Relaxed structures: Pt2CuGa

One point defect at a time was put into Pt2CuGa: Ga-on-Cu antisite; Cu-on-Pt antisite. The perfect cell has 32 atoms. Its lattice was held, and the atoms relaxed.

A neutral Ga-on-Cu antisite in Pt2CuGa (I4/mmm), 32-atom cell, relaxed in r2SCAN:
{"group": "I4/mmm", "cell": {"a": 7.997, "c": 13.941}, "sites": [["Cu", "2b", 0, 0, 0.5], ["Cu", "4c", 0, 0.5, 0], ["Cu", "8f", 0.25, 0.25, 0.25], ["Ga", "2a", 0, 0, 0], ["Ga", "4d", 0, 0.5, 0.25], ["Ga", "4e", 0, 0, 0.2506], ["Ga", "8h", 0.241, 0.241, 0.5], ["Pt", "16n", 0, 0.2482, 0.1222], ["Pt", "16n", 0, 0.2514, 0.3729]]}

A neutral Ga-on-Cu antisite in Pt2CuGa (I4/mmm), 32-atom cell, relaxed in PBEsol:
{"group": "I4/mmm", "cell": {"a": 7.943, "c": 13.955}, "sites": [["Cu", "2b", 0, 0, 0.5], ["Cu", "4c", 0, 0.5, 0], ["Cu", "8f", 0.25, 0.25, 0.25], ["Ga", "2a", 0, 0, 0], ["Ga", "4d", 0, 0.5, 0.25], ["Ga", "4e", 0, 0, 0.2502], ["Ga", "8h", 0.241, 0.241, 0.5], ["Pt", "16n", 0, 0.2486, 0.1223], ["Pt", "16n", 0, 0.2513, 0.3729]]}

A neutral Ga-on-Cu antisite in Pt2CuGa (I4/mmm), 32-atom cell, relaxed in r2SCAN+SOC:
{"group": "I4/mmm", "cell": {"a": 7.979, "c": 13.984}, "sites": [["Cu", "2b", 0, 0, 0.5], ["Cu", "4c", 0, 0.5, 0], ["Cu", "8f", 0.25, 0.25, 0.25], ["Ga", "2a", 0, 0, 0], ["Ga", "4d", 0, 0.5, 0.25], ["Ga", "4e", 0, 0, 0.2504], ["Ga", "8h", 0.241, 0.241, 0.5], ["Pt", "16n", 0, 0.2484, 0.1222], ["Pt", "16n", 0, 0.2514, 0.3729]]}

A neutral Cu-on-Pt antisite in Pt2CuGa (I4/mmm), 32-atom cell, relaxed in r2SCAN:
{"group": "I-4m2", "cell": {"a": 7.997, "c": 13.941}, "sites": [["Cu", "2d", 0, 0.5, 0.75], ["Cu", "8i", 0, 0.2499, 0.3735], ["Cu", "8i", 0, 0.2566, 0.8747], ["Ga", "8i", 0, 0.2478, 0.6238], ["Ga", "8i", 0, 0.2496, 0.1256], ["Pt", "2a", 0, 0, 0], ["Pt", "2b", 0, 0, 0.5], ["Pt", "2c", 0, 0.5, 0.25], ["Pt", "4e", 0, 0, 0.2474], ["Pt", "4f", 0, 0.5, 0.0007], ["Pt", "8g", 0.2493, 0.2493, 0], ["Pt", "8h", 0.2438, 0.2562, 0.75]]}

A neutral Cu-on-Pt antisite in Pt2CuGa (I4/mmm), 32-atom cell, relaxed in PBEsol:
{"group": "I-4m2", "cell": {"a": 7.943, "c": 13.955}, "sites": [["Cu", "2d", 0, 0.5, 0.75], ["Cu", "8i", 0, 0.2495, 0.3735], ["Cu", "8i", 0, 0.2565, 0.8748], ["Ga", "8i", 0, 0.2484, 0.624], ["Ga", "8i", 0, 0.2496, 0.1256], ["Pt", "2a", 0, 0, 0], ["Pt", "2b", 0, 0, 0.5], ["Pt", "2c", 0, 0.5, 0.25], ["Pt", "4e", 0, 0, 0.2474], ["Pt", "4f", 0, 0.5, 0.0011], ["Pt", "8g", 0.2495, 0.2495, 0], ["Pt", "8h", 0.2442, 0.2558, 0.75]]}

A neutral Cu-on-Pt antisite in Pt2CuGa (I4/mmm), 32-atom cell, relaxed in r2SCAN+SOC:
{"group": "I-4m2", "cell": {"a": 7.979, "c": 13.984}, "sites": [["Cu", "2d", 0, 0.5, 0.75], ["Cu", "8i", 0, 0.2499, 0.3736], ["Cu", "8i", 0, 0.2564, 0.8746], ["Ga", "8i", 0, 0.248, 0.6239], ["Ga", "8i", 0, 0.2497, 0.1256], ["Pt", "2a", 0, 0, 0], ["Pt", "2b", 0, 0, 0.5], ["Pt", "2c", 0, 0.5, 0.25], ["Pt", "4e", 0, 0, 0.2475], ["Pt", "4f", 0, 0.5, 0.0006], ["Pt", "8g", 0.2494, 0.2494, 0], ["Pt", "8h", 0.2441, 0.2559, 0.75]]}
